Relaxed structures: BaAlGeH

In BaAlGeH, a fraction x of the Ba atoms was replaced by Sr. Every composition used one cell of 12 atoms with 3 of these sites, and the atoms and the lattice relaxed.

Ba2SrAl3Ge3H3 (R3), relaxed in PBE (GPAW):
{"group": "R3", "cell": {"a": 7.526, "c": 15.514}, "sites": [["Al", "9b", 0.001, 0.6721, 0.4529], ["Ba", "3a", 0, 0, 0.6338], ["Ba", "3a", 0, 0, 0.9679], ["Ge", "9b", 0.0055, 0.3358, 0.818], ["H", "9b", 0.0021, 0.6798, 0.3403], ["Sr", "3a", 0, 0, 0.2986]]}

SrAlGeH (P3m1), relaxed in PBE (GPAW):
{"group": "P3m1", "cell": {"a": 4.274, "c": 4.989}, "sites": [["Al", "1a", 0, 0, 0.6412], ["Ge", "1c", "2/3", "1/3", 0.5359], ["H", "1a", 0, 0, 0.9922], ["Sr", "1b", "1/3", "2/3", 0.0967]]}
